Relaxed structures from a DFT study of N on F's site in MgF2 (P42/mnm)

They can include metastable forms and reference structures, such as a clean host or a free molecule. Learned potentials proposed many of the starting structures, and made any amorphous part.

A periodic cell (F51Mg26N, charge -2), relaxed in HSE06:
78
Lattice="9.2388 0 -3.0447 0 4.6194 -9.1341 4.6194 9.2388 0" pbc="T T T"
F 8.349 10.137 -10.686
Mg 11.545 11.613 -10.658
F 10.114 12.886 -10.745
F 8.323 5.51 -10.629
Mg 6.889 6.85 -10.642
F 10.112 8.325 -10.626
Mg 9.237 4.606 -9.153
Mg 0.219 4.658 -9.135
Mg 3.772 4.991 -9.128
N 1.858 5.669 -9.132
F 5.923 6.035 -9.13
F 7.801 7.83 -9.124
F 3.205 8.045 -9.137
Mg 9.223 9.231 -9.139
Mg 4.638 9.269 -9.121
F 6.081 10.58 -9.131
F 10.658 10.601 -9.144
F 7.894 12.323 -9.13
F 12.411 12.483 -9.095
F 10.634 5.99 -9.048
Mg 2.249 6.875 -7.661
F 8.331 5.536 -7.612
Mg 6.855 6.868 -7.627
F 5.518 8.332 -7.579
F 10.119 8.303 -7.613
F 8.344 10.134 -7.599
F 3.761 10.233 -7.591
F 12.956 10.18 -7.605
Mg 6.933 11.533 -7.594
Mg 11.497 11.57 -7.62
F 5.482 3.639 -7.513
F 5.407 12.728 -7.505
F 3.931 5.76 -7.328
F 3.196 3.245 -6.075
F 7.828 3.241 -6.086
Mg 4.693 4.583 -6.052
Mg 9.249 4.632 -6.104
F 10.682 6.005 -6.087
F 7.822 7.84 -6.107
F 3.142 7.923 -6.075
Mg 9.246 9.218 -6.102
Mg 4.589 9.252 -6.082
F 6.08 10.569 -6.056
F 10.678 10.59 -6.083
F 6.146 5.942 -6.019
Mg 2.331 2.31 -4.554
Mg 6.998 2.283 -4.572
F 0.884 3.686 -4.57
F 10.11 3.705 -4.606
F 8.395 5.564 -4.554
Mg 2.33 6.925 -4.585
Mg 6.962 6.935 -4.558
Mg 11.608 6.945 -4.562
F 5.497 8.278 -4.588
F 10.137 8.271 -4.608
F 12.992 10.139 -4.604
F 8.385 10.157 -4.6
F 5.529 3.637 -4.525
F 3.777 5.551 -4.535
F 6.135 1.336 -3.111
F 1.413 1.366 -3.131
F 3.154 3.3 -3.062
F 6.101 5.939 -3.075
F 10.702 5.984 -3.062
F 3.176 7.876 -3.083
F 7.818 7.877 -3.054
F 12.474 7.88 -3.06
Mg 9.322 9.212 -3.07
F 7.836 3.223 -3.031
Mg 4.633 4.595 -3.028
Mg 9.286 4.583 -3.047
Mg 4.643 9.228 -3.041
F 3.928 1.139 -1.795
F 5.417 8.102 -1.641
Mg 2.252 2.253 -1.47
F 5.54 3.699 -1.524
F 3.793 5.593 -1.544
Mg 6.945 6.908 -1.533

A periodic cell (F51Mg26N, charge +3, net moment 1 μB), relaxed in DD-RSH-CAM:
78
Lattice="9.2388 0 -3.0447 0 4.6194 -9.1341 4.6194 9.2388 0" pbc="T T T"
F 8.361 5.472 -10.75
Mg 7.123 6.931 -10.663
F 10.15 8.292 -10.715
F 10.181 12.899 -10.653
Mg 11.499 11.464 -10.595
F 8.249 10.113 -10.535
F 5.781 6.192 -9.352
Mg 9.276 4.585 -9.194
F 10.658 6.055 -9.215
Mg 4.638 4.458 -9.107
F 3.403 7.794 -9.112
F 7.84 7.815 -9.135
Mg 9.24 9.226 -9.062
F 10.618 10.62 -9.078
F 5.964 10.745 -9.127
F 7.845 12.403 -9.116
F 12.475 12.417 -9.133
Mg 4.612 9.416 -9.044
F 8.218 5.546 -7.784
F 0.919 3.742 -7.689
F 3.707 5.553 -7.68
F 5.595 3.763 -7.598
Mg 11.457 6.876 -7.612
Mg 6.885 7.028 -7.612
F 10.119 8.306 -7.578
F 5.542 8.438 -7.577
F 8.295 10.111 -7.574
Mg 6.944 11.543 -7.608
Mg 11.551 11.534 -7.591
Mg 2.497 7.095 -7.487
F 3.673 10.12 -7.521
F 12.968 10.149 -7.498
Mg 9.02 4.738 -6.269
F 3.281 3.271 -6.166
F 7.857 3.199 -6.059
Mg 4.644 4.684 -6.126
F 10.531 5.926 -6.093
F 6.018 6.085 -6.107
F 7.842 7.806 -6.067
Mg 9.214 9.238 -6.07
F 10.605 10.664 -6.056
F 3.273 7.883 -5.956
Mg 4.675 9.316 -5.999
F 6.057 10.74 -6.012
Mg 2.485 2.471 -4.65
Mg 6.836 2.34 -4.57
F 10.241 3.409 -4.621
F 5.532 3.801 -4.564
F 8.35 5.422 -4.571
F 3.654 5.517 -4.611
Mg 11.407 6.792 -4.559
Mg 6.915 6.953 -4.566
F 10.139 8.309 -4.57
F 0.929 3.757 -4.547
F 5.548 8.415 -4.453
F 8.3 10.135 -4.495
F 12.835 10.058 -4.504
F 7.873 3.181 -3.084
Mg 4.61 4.795 -3.106
Mg 13.65 8.972 -3.056
Mg 9.239 9.074 -3.063
F 3.405 3.159 -3.024
F 10.558 5.918 -3.025
F 6.008 6.092 -3.033
F 12.349 7.643 -3.048
F 3.107 7.662 -3.004
F 7.871 7.72 -3.04
Mg 4.372 9.03 -3.015
F 5.812 1.559 -2.866
Mg 9.073 4.723 -2.901
F 1.166 1.705 -2.711
F 3.679 0.653 -1.529
N 1.315 2.147 -1.492
Mg 4.289 2.378 -1.491
F 5.533 3.796 -1.523
F 3.657 5.468 -1.512
Mg 6.911 6.966 -1.497
F 5.485 8.402 -1.521

A periodic cell (F51Mg26N, charge +2), relaxed in DD-RSH-CAM:
78
Lattice="9.2388 0 -3.0447 0 4.6194 -9.1341 4.6194 9.2388 0" pbc="T T T"
F 8.36 5.498 -10.725
Mg 6.948 6.861 -10.65
F 10.127 8.26 -10.658
F 10.179 12.872 -10.659
F 8.309 10.134 -10.59
Mg 11.511 11.457 -10.603
Mg 9.241 4.601 -9.176
F 7.782 7.839 -9.168
F 6.03 10.694 -9.152
Mg 4.704 4.528 -9.113
F 6.005 6.025 -9.138
F 10.665 6.034 -9.148
Mg 9.215 9.211 -9.086
F 10.634 10.59 -9.088
F 12.447 12.432 -9.131
F 7.86 12.464 -9.135
Mg 4.662 9.374 -9.011
F 3.294 7.918 -8.912
F 0.909 3.756 -7.693
F 8.307 5.54 -7.691
F 3.699 5.567 -7.662
F 5.553 3.72 -7.586
Mg 11.483 6.893 -7.56
Mg 6.917 6.962 -7.612
F 10.102 8.292 -7.582
F 5.556 8.398 -7.556
F 8.308 10.133 -7.593
Mg 11.542 11.523 -7.593
Mg 6.957 11.575 -7.633
F 3.735 10.162 -7.513
F 12.981 10.155 -7.524
Mg 2.443 7.064 -7.408
F 3.244 3.278 -6.16
Mg 9.11 4.643 -6.197
F 7.816 3.194 -6.075
Mg 4.646 4.667 -6.118
F 10.601 5.907 -6.07
F 6.036 6.061 -6.08
F 7.836 7.822 -6.072
Mg 9.21 9.24 -6.074
F 10.606 10.639 -6.074
F 6.053 10.71 -6.07
Mg 4.679 9.288 -5.998
F 3.255 7.896 -5.927
Mg 2.392 2.423 -4.673
Mg 6.866 2.304 -4.565
F 10.053 3.44 -4.591
F 0.895 3.716 -4.584
F 5.542 3.777 -4.576
F 8.367 5.444 -4.56
F 3.717 5.574 -4.611
Mg 6.954 6.946 -4.56
F 10.123 8.275 -4.584
Mg 11.45 6.806 -4.545
F 5.565 8.405 -4.455
F 12.818 10.039 -4.533
F 8.294 10.149 -4.508
F 3.303 3.303 -3.218
Mg 4.652 4.763 -3.129
Mg 9.299 9.14 -3.065
Mg 13.661 9.056 -3.072
F 5.987 1.395 -3.026
F 7.776 3.204 -3.018
F 10.608 5.883 -3.026
F 6.056 6.053 -3.012
F 3.157 7.708 -2.982
F 12.378 7.671 -3.042
F 7.87 7.803 -3.037
Mg 4.452 9.118 -2.994
Mg 9.125 4.62 -2.942
F 1.178 1.655 -2.75
F 3.862 0.807 -1.517
N 1.435 2.149 -1.462
Mg 3.495 2.611 -1.499
F 5.263 3.538 -1.499
F 3.688 5.424 -1.502
Mg 6.962 6.979 -1.51
F 5.503 8.376 -1.501

A periodic cell (F51Mg26N, charge +1, net moment 1 μB), relaxed in DD-RSH-CAM:
78
Lattice="9.2388 0 -3.0447 0 4.6194 -9.1341 4.6194 9.2388 0" pbc="T T T"
F 8.899 5.841 -10.825
Mg 6.818 7.106 -10.67
F 10.172 8.412 -10.599
F 8.336 10.133 -10.642
Mg 11.49 11.514 -10.626
F 10.117 12.96 -10.648
F 6.081 6.029 -9.206
F 7.823 7.84 -9.166
F 5.997 10.668 -9.165
F 12.452 12.511 -9.168
Mg 4.616 4.639 -9.134
F 3.135 7.791 -9.144
Mg 4.571 9.27 -9.127
Mg 9.245 9.256 -9.106
F 10.637 10.672 -9.098
F 7.803 12.476 -9.145
Mg 9.373 4.531 -9.048
F 10.711 5.987 -9.029
N 0.863 5.927 -8.591
F 5.498 8.326 -7.651
F 5.522 3.743 -7.625
F 8.367 5.496 -7.646
F 3.709 5.565 -7.63
Mg 6.947 6.921 -7.626
Mg 11.565 6.941 -7.56
F 10.142 8.33 -7.605
F 3.685 10.13 -7.605
F 8.333 10.142 -7.611
F 12.981 10.18 -7.63
Mg 6.94 11.525 -7.635
Mg 11.552 11.575 -7.606
F 5.424 12.839 -7.613
Mg 2.339 7.016 -7.492
F 3.191 3.236 -6.124
F 7.84 3.203 -6.079
Mg 4.624 4.63 -6.101
Mg 9.222 4.605 -6.072
F 6.046 6.023 -6.116
F 10.633 5.995 -6.086
F 7.843 7.831 -6.113
Mg 4.644 9.249 -6.098
Mg 9.249 9.237 -6.091
F 6.048 10.63 -6.109
F 10.651 10.646 -6.093
F 3.229 7.87 -6.026
Mg 2.344 2.285 -4.609
Mg 6.933 2.286 -4.576
F 5.529 3.712 -4.577
F 8.354 5.515 -4.566
F 3.751 5.563 -4.583
Mg 6.947 6.933 -4.592
Mg 11.473 6.891 -4.577
F 5.542 8.349 -4.587
F 10.135 8.333 -4.566
F 12.935 10.045 -4.583
F 8.364 10.152 -4.562
F 0.925 3.655 -4.507
F 10.152 3.673 -4.544
F 3.255 3.262 -3.134
Mg 4.63 4.687 -3.089
F 6.065 6.013 -3.069
F 7.861 7.823 -3.064
Mg 4.627 9.255 -3.101
F 1.451 1.425 -3.032
F 6.072 1.4 -2.991
F 7.811 3.235 -3.04
Mg 9.239 4.618 -3.029
F 10.611 6.007 -3.036
F 3.209 7.826 -3.013
F 12.364 7.764 -3.034
Mg 9.241 9.232 -3.043
Mg 2.415 2.439 -1.657
Mg 6.979 6.902 -1.557
F 5.559 8.259 -1.647
F 3.684 0.947 -1.514
F 5.436 3.77 -1.529
F 3.672 5.522 -1.527
Mg 4.59 8.876 -0.184

A periodic cell (F51Mg26N, net moment 2 μB), relaxed in DD-RSH-CAM:
78
Lattice="9.2388 0 -3.0447 0 4.6194 -9.1341 4.6194 9.2388 0" pbc="T T T"
Mg 6.925 6.922 -10.658
F 10.164 8.354 -10.656
F 8.335 10.14 -10.655
F 10.132 12.95 -10.653
F 8.262 5.466 -10.636
Mg 11.521 11.521 -10.643
F 10.661 6.042 -9.163
Mg 4.627 4.629 -9.133
Mg 9.237 4.618 -9.143
N 1.318 5.943 -9.136
F 6.015 6.043 -9.127
F 7.84 7.826 -9.143
F 3.283 7.897 -9.136
Mg 9.234 9.235 -9.133
Mg 4.66 9.278 -9.134
F 10.637 10.636 -9.122
F 6.047 10.655 -9.134
F 12.437 12.438 -9.127
F 7.829 12.475 -9.134
F 5.525 3.723 -7.612
F 8.337 5.521 -7.616
F 3.737 5.551 -7.611
Mg 6.935 6.934 -7.614
Mg 2.404 7.024 -7.593
F 10.137 8.332 -7.615
F 5.546 8.358 -7.604
F 3.726 10.149 -7.601
F 8.333 10.143 -7.615
F 12.97 10.155 -7.603
Mg 11.549 11.548 -7.607
Mg 6.936 11.559 -7.608
F 5.473 12.889 -7.59
F 3.219 3.226 -6.094
F 7.837 3.205 -6.084
Mg 4.629 4.628 -6.091
Mg 9.234 4.613 -6.096
F 6.033 6.037 -6.091
F 10.638 6.015 -6.106
F 7.84 7.833 -6.092
F 3.244 7.865 -6.058
Mg 9.238 9.242 -6.093
Mg 4.647 9.263 -6.077
F 6.048 10.649 -6.08
F 10.63 10.654 -6.097
Mg 2.316 2.317 -4.566
Mg 6.923 2.299 -4.57
F 0.906 3.719 -4.571
F 5.54 3.727 -4.575
F 10.166 3.735 -4.571
F 3.728 5.536 -4.576
F 8.336 5.518 -4.573
Mg 2.309 6.929 -4.574
Mg 6.94 6.938 -4.57
Mg 11.522 6.902 -4.584
F 10.133 8.329 -4.573
F 5.542 8.351 -4.559
F 8.338 10.146 -4.567
F 12.882 10.085 -4.589
F 3.248 3.246 -3.079
Mg 4.648 4.645 -3.057
F 6.05 6.028 -3.055
F 3.199 7.82 -3.053
F 1.426 1.428 -3.019
F 6.013 1.411 -3.046
F 7.847 3.191 -3.048
Mg 9.23 4.612 -3.047
F 10.624 6.005 -3.046
F 7.837 7.84 -3.041
F 12.387 7.766 -3.046
Mg 13.732 9.114 -3.045
Mg 4.622 9.239 -3.036
Mg 9.241 9.239 -3.047
F 3.738 0.929 -1.523
Mg 2.405 2.404 -1.545
F 5.545 3.736 -1.532
F 3.727 5.529 -1.535
Mg 6.935 6.938 -1.525
F 5.474 8.27 -1.544

A periodic cell (F51Mg26N, charge -1, net moment 1 μB), relaxed in DD-RSH-CAM:
78
Lattice="9.2388 0 -3.0447 0 4.6194 -9.1341 4.6194 9.2388 0" pbc="T T T"
Mg 6.93 6.919 -10.655
F 8.331 10.152 -10.668
Mg 11.557 11.56 -10.652
F 8.213 5.452 -10.597
F 10.157 8.412 -10.621
F 10.143 12.954 -10.647
Mg 9.243 4.628 -9.152
Mg 4.591 4.653 -9.131
N 1.359 5.984 -9.136
F 10.636 6.027 -9.067
F 6.008 6.055 -9.117
F 7.839 7.837 -9.132
F 3.311 7.926 -9.136
Mg 4.649 9.264 -9.132
Mg 9.237 9.258 -9.137
F 6.059 10.63 -9.135
F 10.639 10.664 -9.129
F 12.444 12.443 -9.107
F 7.826 12.456 -9.133
Mg 2.291 6.914 -7.656
F 5.527 3.719 -7.614
F 3.782 5.535 -7.567
F 8.324 5.526 -7.606
Mg 6.929 6.934 -7.611
F 5.559 8.36 -7.595
F 10.141 8.359 -7.61
F 8.331 10.149 -7.612
F 12.945 10.136 -7.616
F 3.743 10.173 -7.597
Mg 6.916 11.553 -7.606
Mg 11.549 11.554 -7.612
F 5.452 12.836 -7.553
F 3.218 3.213 -6.087
F 7.834 3.217 -6.088
Mg 4.634 4.62 -6.085
Mg 9.245 4.636 -6.1
F 6.049 6.022 -6.081
F 10.642 6.051 -6.096
F 3.219 7.837 -6.091
F 7.844 7.834 -6.088
Mg 4.619 9.237 -6.085
Mg 9.241 9.248 -6.093
F 6.051 10.622 -6.073
F 10.619 10.671 -6.106
Mg 2.313 2.314 -4.56
Mg 6.939 2.298 -4.571
F 0.904 3.723 -4.571
F 5.533 3.711 -4.572
F 10.162 3.791 -4.611
F 3.733 5.52 -4.561
F 8.338 5.53 -4.567
Mg 2.317 6.939 -4.581
Mg 6.938 6.929 -4.564
Mg 11.562 6.935 -4.573
F 5.522 8.319 -4.573
F 10.145 8.341 -4.575
F 8.352 10.144 -4.576
F 12.835 10.068 -4.635
F 1.403 1.397 -3.115
F 6.022 1.42 -3.056
F 3.224 3.215 -3.052
F 6.05 6.001 -3.066
F 3.201 7.824 -3.074
F 7.845 3.203 -3.049
Mg 4.627 4.611 -3.042
Mg 9.272 4.596 -3.05
F 10.647 6.037 -3.047
F 7.836 7.84 -3.049
F 12.432 7.823 -3.047
Mg 4.628 9.24 -3.032
Mg 9.255 9.242 -3.047
Mg 13.848 9.23 -3.048
F 3.784 0.914 -1.56
F 5.455 8.211 -1.584
Mg 2.292 2.291 -1.483
F 5.561 3.736 -1.533
F 3.746 5.549 -1.538
Mg 6.924 6.93 -1.53

A periodic cell (F51Mg26N, charge -2), relaxed in HSE06:
78
Lattice="9.2388 0 -3.0447 0 4.6194 -9.1341 4.6194 9.2388 0" pbc="T T T"
F 10.141 12.878 -10.765
F 8.342 10.137 -10.682
Mg 11.553 11.603 -10.659
F 8.303 5.486 -10.627
Mg 6.898 6.857 -10.637
F 10.13 8.36 -10.627
Mg 9.241 4.604 -9.152
Mg 0.189 4.657 -9.133
Mg 3.67 4.99 -9.131
N 1.802 5.712 -9.134
F 5.949 6.071 -9.129
F 7.831 7.835 -9.126
F 3.23 8.019 -9.137
Mg 9.233 9.239 -9.133
Mg 4.645 9.258 -9.125
F 6.077 10.576 -9.13
F 10.657 10.612 -9.14
F 7.867 12.333 -9.129
F 12.435 12.46 -9.093
F 10.614 6.011 -9.046
Mg 2.231 6.896 -7.652
F 8.324 5.525 -7.609
Mg 6.87 6.877 -7.632
F 5.533 8.342 -7.576
F 10.139 8.319 -7.609
F 8.339 10.132 -7.598
F 3.758 10.216 -7.597
F 12.95 10.161 -7.602
Mg 6.923 11.516 -7.587
Mg 11.511 11.564 -7.611
F 5.519 3.637 -7.492
F 5.424 12.735 -7.501
F 3.894 5.724 -7.343
F 3.212 3.228 -6.083
F 7.855 3.225 -6.078
Mg 4.699 4.579 -6.058
Mg 9.25 4.637 -6.107
F 10.671 6.017 -6.088
F 7.84 7.833 -6.104
F 3.157 7.909 -6.073
Mg 4.59 9.249 -6.081
Mg 9.253 9.22 -6.097
F 6.071 10.572 -6.051
F 10.669 10.599 -6.078
F 6.124 5.967 -6.03
Mg 2.336 2.31 -4.558
Mg 6.996 2.283 -4.57
F 0.906 3.702 -4.57
F 10.131 3.739 -4.608
F 8.379 5.557 -4.558
Mg 2.332 6.924 -4.582
Mg 6.961 6.938 -4.563
Mg 11.61 6.942 -4.564
F 5.511 8.289 -4.586
F 10.156 8.282 -4.607
F 8.374 10.145 -4.596
F 12.96 10.112 -4.605
F 5.544 3.649 -4.528
F 3.763 5.538 -4.541
F 1.395 1.386 -3.136
F 6.114 1.358 -3.101
F 3.172 3.287 -3.066
F 6.09 5.947 -3.082
F 10.696 5.99 -3.067
F 3.196 7.857 -3.083
F 12.491 7.864 -3.061
Mg 9.327 9.207 -3.066
F 7.852 3.212 -3.033
Mg 4.634 4.595 -3.035
Mg 9.28 4.59 -3.05
F 7.827 7.863 -3.05
Mg 4.645 9.228 -3.037
F 3.896 1.106 -1.782
F 5.43 8.106 -1.643
Mg 2.238 2.275 -1.483
F 5.554 3.711 -1.531
F 3.786 5.58 -1.544
Mg 6.933 6.893 -1.538

A periodic cell (F51Mg26N, charge -2), relaxed in DD-RSH-CAM:
78
Lattice="9.2388 0 -3.0447 0 4.6194 -9.1341 4.6194 9.2388 0" pbc="T T T"
F 10.21 12.838 -10.866
F 8.339 10.144 -10.679
Mg 11.583 11.573 -10.662
F 8.288 5.475 -10.608
Mg 6.927 6.887 -10.64
F 10.14 8.415 -10.61
Mg 9.234 4.609 -9.146
Mg 0.145 4.662 -9.132
Mg 3.445 5 -9.129
N 1.669 5.82 -9.137
F 6.027 6.155 -9.128
F 7.867 7.861 -9.122
F 3.281 7.997 -9.136
Mg 4.66 9.252 -9.131
Mg 9.244 9.268 -9.126
F 6.059 10.59 -9.13
F 10.666 10.63 -9.128
F 7.785 12.356 -9.129
F 12.46 12.432 -9.094
F 10.603 6.035 -9.04
F 8.33 5.517 -7.602
Mg 2.201 6.939 -7.636
Mg 6.905 6.91 -7.629
F 10.154 8.347 -7.609
F 5.563 8.372 -7.569
F 8.345 10.137 -7.592
F 12.955 10.125 -7.61
F 3.765 10.18 -7.587
Mg 6.907 11.498 -7.575
Mg 11.545 11.547 -7.601
F 5.454 12.778 -7.502
F 5.582 3.604 -7.398
F 3.823 5.619 -7.371
F 3.209 3.189 -6.072
F 7.89 3.189 -6.066
Mg 4.701 4.58 -6.064
Mg 9.245 4.639 -6.109
F 10.664 6.034 -6.095
F 7.859 7.828 -6.099
F 3.177 7.869 -6.076
Mg 4.604 9.228 -6.081
Mg 9.269 9.225 -6.093
F 10.691 10.588 -6.066
F 6.096 6.017 -6.047
F 6.06 10.586 -6.047
Mg 2.333 2.303 -4.555
Mg 6.993 2.281 -4.566
F 0.908 3.719 -4.569
F 10.139 3.788 -4.623
F 8.359 5.537 -4.564
Mg 2.33 6.916 -4.578
Mg 6.957 6.935 -4.573
Mg 11.61 6.929 -4.568
F 5.521 8.308 -4.579
F 10.172 8.298 -4.606
F 8.378 10.123 -4.592
F 12.931 10.08 -4.614
F 5.556 3.676 -4.531
F 3.755 5.507 -4.545
F 1.381 1.408 -3.136
F 6.092 1.397 -3.088
F 3.188 3.247 -3.059
F 6.07 5.969 -3.088
F 10.713 5.972 -3.082
F 3.214 7.824 -3.084
F 7.831 7.821 -3.063
F 12.523 7.798 -3.072
Mg 9.331 9.204 -3.062
F 7.867 3.209 -3.04
Mg 4.635 4.588 -3.041
Mg 9.285 4.595 -3.05
Mg 4.641 9.227 -3.038
F 3.826 0.996 -1.753
F 3.783 5.552 -1.557
Mg 6.919 6.874 -1.557
F 5.47 8.156 -1.642
Mg 2.21 2.322 -1.497
F 5.579 3.744 -1.547

A periodic cell (F51Mg26N, charge +1, atomic moments summing to 0.7 μB), relaxed in r2SCAN:
78
Lattice="9.2388 0 -3.0447 0 4.6194 -9.1341 4.6194 9.2388 0" pbc="T T T"
F 8.897 5.875 -10.828
Mg 6.834 7.078 -10.669
F 10.19 8.419 -10.601
F 8.329 10.128 -10.633
Mg 11.486 11.512 -10.623
F 10.12 12.944 -10.648
F 6.088 5.997 -9.205
F 7.844 7.834 -9.165
F 5.986 10.662 -9.167
F 12.446 12.531 -9.176
Mg 9.362 4.539 -9.062
Mg 4.622 4.631 -9.131
F 3.152 7.8 -9.133
Mg 4.565 9.268 -9.129
Mg 9.246 9.25 -9.1
F 10.622 10.664 -9.09
F 7.803 12.489 -9.147
F 10.704 5.976 -9.034
N 0.89 5.965 -8.617
F 5.512 8.314 -7.657
F 5.526 3.73 -7.618
F 8.356 5.506 -7.649
F 3.705 5.565 -7.631
Mg 6.945 6.916 -7.629
F 10.15 8.322 -7.6
F 3.678 10.143 -7.602
F 8.321 10.147 -7.607
F 12.972 10.196 -7.645
Mg 6.936 11.531 -7.635
Mg 11.555 11.582 -7.611
F 5.437 12.849 -7.622
Mg 2.341 7.012 -7.497
F 3.188 3.249 -6.117
F 7.845 3.209 -6.075
Mg 4.622 4.627 -6.096
Mg 9.222 4.608 -6.073
F 6.038 6.014 -6.114
F 10.626 5.99 -6.094
F 7.848 7.837 -6.114
Mg 4.647 9.248 -6.105
Mg 9.248 9.238 -6.09
F 6.041 10.629 -6.107
F 10.642 10.641 -6.102
F 3.244 7.879 -6.023
Mg 2.338 2.282 -4.595
Mg 6.93 2.28 -4.574
F 5.535 3.699 -4.572
F 8.342 5.521 -4.564
F 3.744 5.57 -4.583
Mg 6.947 6.93 -4.589
Mg 11.473 6.895 -4.577
F 5.554 8.34 -4.591
F 10.143 8.335 -4.564
F 12.931 10.068 -4.587
F 8.36 10.158 -4.56
F 0.923 3.648 -4.506
F 10.14 3.665 -4.54
Mg 2.329 6.945 -4.52
F 3.258 3.261 -3.123
Mg 4.624 4.68 -3.08
F 6.06 5.998 -3.07
F 7.871 7.831 -3.065
Mg 4.618 9.261 -3.113
F 1.434 1.404 -3.024
F 6.078 1.374 -2.991
F 7.823 3.233 -3.044
Mg 9.235 4.617 -3.026
F 10.604 6.006 -3.036
F 3.22 7.837 -3.01
F 12.358 7.782 -3.027
Mg 9.241 9.239 -3.037
F 5.583 8.264 -1.678
Mg 2.396 2.42 -1.631
Mg 6.981 6.899 -1.559
F 3.673 0.934 -1.501
F 5.442 3.751 -1.524
F 3.661 5.531 -1.528
Mg 4.609 8.896 -0.197

A periodic cell (F51Mg26N, charge +1, atomic moments summing to 0.7 μB), relaxed in r2SCAN:
78
Lattice="9.2388 0 -3.0447 0 4.6194 -9.1341 4.6194 9.2388 0" pbc="T T T"
Mg 8.885 4.605 -11.992
F 10.162 8.224 -10.675
F 8.38 10.057 -10.656
F 10.159 12.923 -10.667
Mg 6.881 6.976 -10.622
Mg 11.503 11.479 -10.629
F 8.256 5.579 -10.51
Mg 4.651 4.629 -9.153
F 5.979 10.721 -9.194
Mg 9.242 4.622 -9.074
F 10.67 6.027 -9.134
F 5.991 6.054 -9.108
F 3.179 7.777 -9.134
F 7.828 7.852 -9.11
Mg 4.601 9.246 -9.135
Mg 9.261 9.184 -9.111
F 10.616 10.608 -9.116
F 7.877 12.452 -9.141
F 12.433 12.457 -9.146
F 12.915 10.179 -7.666
F 5.536 3.743 -7.612
F 3.68 5.524 -7.64
F 8.316 5.523 -7.575
Mg 6.93 6.936 -7.591
F 5.522 8.341 -7.625
F 10.164 8.318 -7.585
F 3.679 10.11 -7.609
F 8.308 10.144 -7.633
Mg 6.913 11.574 -7.631
Mg 11.521 11.57 -7.615
F 5.44 12.939 -7.601
Mg 2.432 6.998 -7.497
F 3.224 3.246 -6.13
F 7.853 3.183 -6.077
Mg 4.624 4.634 -6.091
Mg 9.231 4.598 -6.072
F 10.633 6.001 -6.092
F 5.993 6.054 -6.074
F 7.833 7.852 -6.071
Mg 4.661 9.262 -6.091
Mg 9.225 9.254 -6.098
F 6.029 10.657 -6.119
F 10.619 10.657 -6.092
F 3.269 7.867 -6.006
Mg 2.333 2.336 -4.625
Mg 6.9 2.318 -4.566
F 0.922 3.723 -4.559
F 10.172 3.659 -4.569
F 5.558 3.753 -4.558
F 3.723 5.553 -4.57
Mg 6.924 6.946 -4.556
Mg 11.496 6.874 -4.571
F 10.149 8.315 -4.584
F 12.855 10.061 -4.56
F 8.345 10.161 -4.569
F 8.311 5.505 -4.543
Mg 2.324 6.931 -4.523
F 5.541 8.38 -4.522
F 1.384 1.459 -3.143
F 3.271 3.251 -3.127
Mg 9.258 4.554 -3.061
Mg 4.633 4.673 -3.054
Mg 9.272 9.229 -3.068
Mg 4.551 9.363 -3.113
F 6.061 1.376 -3.029
F 7.86 3.169 -3.035
F 10.611 5.968 -3.037
F 5.994 6.122 -2.969
F 12.397 7.735 -3.045
F 3.295 7.82 -2.982
F 7.856 7.837 -3.02
F 3.814 0.943 -1.573
Mg 2.421 2.341 -1.649
F 5.516 3.747 -1.527
F 3.666 5.494 -1.519
Mg 7.096 6.844 -1.507
F 5.866 8.877 -1.341
N 1.341 0.906 -0.502
